Relaxed structures: Ag3Zn3Al

One point defect at a time was put into Ag3Zn3Al: Zn-on-Al antisite; Al-on-Zn antisite. The perfect cell has 28 atoms. Its lattice was held, and the atoms relaxed.

Ag3Zn3Al (P63/m), relaxed in PBEsol:
{"group": "P6_3/m", "cell": {"a": 7.434, "c": 4.448}, "sites": [["Ag", "6h", 0.0941, 0.6301, 0.75], ["Al", "2c", "1/3", "2/3", 0.25], ["Zn", "6h", 0.0456, 0.8142, 0.25]]}

A neutral Zn-on-Al antisite in Ag3Zn3Al (P63/m), 28-atom cell, relaxed in r2SCAN:
{"group": "P-6", "cell": {"a": 7.486, "c": 8.954}, "sites": [["Ag", "3j", 0.1292, 0.4272, 0], ["Ag", "3k", 0.1282, 0.4292, 0.5], ["Ag", "6l", 0.0367, 0.7963, 0.2509], ["Al", "1b", 0, 0, 0.5], ["Al", "2h", "1/3", "2/3", 0.2484], ["Zn", "1a", 0, 0, 0], ["Zn", "3j", 0.4319, 0.2845, 0], ["Zn", "3k", 0.4358, 0.2864, 0.5], ["Zn", "6l", 0.4815, 0.1024, 0.2483]]}

A neutral Zn-on-Al antisite in Ag3Zn3Al (P63/m), 28-atom cell, relaxed in PBEsol:
{"group": "P-6", "cell": {"a": 7.434, "c": 8.895}, "sites": [["Ag", "3j", 0.1291, 0.4272, 0], ["Ag", "3k", 0.1289, 0.4282, 0.5], ["Ag", "6l", 0.0374, 0.7969, 0.2505], ["Al", "1b", 0, 0, 0.5], ["Al", "2h", "1/3", "2/3", 0.2487], ["Zn", "1a", 0, 0, 0], ["Zn", "3j", 0.4315, 0.2857, 0], ["Zn", "3k", 0.4359, 0.2884, 0.5], ["Zn", "6l", 0.4802, 0.1029, 0.2487]]}

A neutral Al-on-Zn antisite in Ag3Zn3Al (P63/m), 28-atom cell, relaxed in r2SCAN:
28
Lattice="7.4856 0 0 -3.7428 6.4827 0 0 0 8.9539" pbc="T T T"
Ag 3.108 0.618 1.119
Zn 0.504 1.504 1.119
Ag 5.391 2.396 1.119
Ag 2.709 3.481 1.119
Al 0.025 4.308 1.119
Al -2.683 5.258 1.119
Zn 2.182 6.182 1.119
Zn 1.56 0.322 3.376
Zn 6.431 1.199 3.364
Al 3.743 2.155 3.364
Ag 1.027 3.003 3.357
Ag -1.652 4.096 3.359
Zn 3.222 4.976 3.381
Ag 0.632 5.87 3.352
Ag 3.127 0.603 5.596
Zn 0.509 1.509 5.596
Ag 5.397 2.4 5.596
Ag 2.711 3.47 5.596
Al 0.005 4.32 5.596
Zn -2.692 5.286 5.596
Zn 2.18 6.178 5.596
Zn 1.56 0.322 7.816
Zn 6.431 1.199 7.829
Al 3.743 2.155 7.828
Ag 1.027 3.003 7.835
Ag -1.652 4.096 7.834
Zn 3.222 4.976 7.812
Ag 0.632 5.87 7.84

A neutral Al-on-Zn antisite in Ag3Zn3Al (P63/m), 28-atom cell, relaxed in PBEsol:
28
Lattice="7.4342 0 0 -3.7171 6.4382 0 0 0 8.8955" pbc="T T T"
Ag 3.091 0.611 1.112
Zn 0.514 1.488 1.112
Ag 5.353 2.384 1.112
Ag 2.683 3.452 1.112
Al 0.031 4.276 1.112
Al -2.678 5.21 1.112
Zn 2.165 6.152 1.112
Zn 6.401 1.195 3.34
Al 3.719 2.143 3.341
Ag 1.024 2.987 3.338
Ag -1.639 4.061 3.335
Ag 0.618 5.834 3.33
Zn 1.549 0.306 3.357
Zn 3.186 4.949 3.362
Ag 3.111 0.602 5.56
Zn 0.516 1.49 5.56
Ag 5.362 2.39 5.56
Ag 2.69 3.442 5.56
Al 0.006 4.294 5.56
Zn -2.685 5.243 5.56
Zn 2.164 6.15 5.56
Zn 1.549 0.306 7.762
Zn 6.401 1.195 7.779
Al 3.719 2.143 7.778
Ag 1.024 2.987 7.781
Ag -1.639 4.061 7.784
Zn 3.186 4.949 7.758
Ag 0.618 5.834 7.789
